Y2TiCu6 (P6/mmm)

Y2TiCu6 was built from Y2ZrCu6 (P6/mmm) by replacing Zr by Ti.

We optimised the atoms and lattice with plane-wave r2SCAN in our DFT code, keeping the symmetry. We then ran the hybrid HSE06 (our DFT code) on the result. For comparison we relaxed it with PBEsol (our DFT code) and the machine-learned potential PET-OMat-S.

Computing times, on virtual CPUs of a shared AMD EPYC server
Method | k-points | One run
r2SCAN (our DFT code) | 5×5×9 | 35 s on 1 CPU
r2SCAN (VASP) | 5×5×9 | not given
PBEsol (our DFT code) | 5×5×9 | 22 s on 1 CPU
r2SCAN+D3(BJ)-ATM+SOC (our DFT code) | 5×5×9 | 1.8 min on 1 CPU
HSE06 (our DFT code) | 5×5×9 | 87 s on 6 CPUs
PET-OMat-S | n/a | under 1 s on 1 CPU
One run is the wall time to compute the 9-atom cell from scratch, at fixed geometry with those k-points, plus any analysis of its bands, orbitals and charges, which differs between methods.

A machine-learned potential finds that this structure, once disturbed, distorts and gains at least 37 meV per atom. HSE06 tends to make a metal's bands too wide and its moments too large, so a GGA is often nearer to measurement. The density of states is a broadened average over interpolated bands, and can be 20% or more from the value at the Fermi level itself.

The crystal is hexagonal, P6/mmm (No. 191), with a = 7.256 Å, c = 3.252 Å. Its sites are Cu 6k (0, 0.3258, 1/2); Y 2c (1/3, 2/3, 0); Ti 1a (0, 0, 0).

Property | r2SCAN | HSE06 | PBEsol | PET-OMat-S
Formation energy (eV/atom) | −0.074 | n/a | −0.075 | −0.102
Volume per atom (Å³) | 16.48 | n/a | 15.76 | 16.58
Bulk modulus (GPa) | n/a | n/a | 97 | 85
Density of states at E_F (states/eV per atom) | 0.85 | 0.74 | 0.86 | n/a
Highest phonon at Γ (cm⁻¹) | n/a | n/a | 264 | 260

It has no band gap in r2SCAN. It has none in HSE06 either.

At 0 K, PBEsol finds no imaginary vibration at the zone centre, though PET-OMat-S finds it unstable, with imaginary vibration in a supercell of 36 atoms (down to 55i cm⁻¹).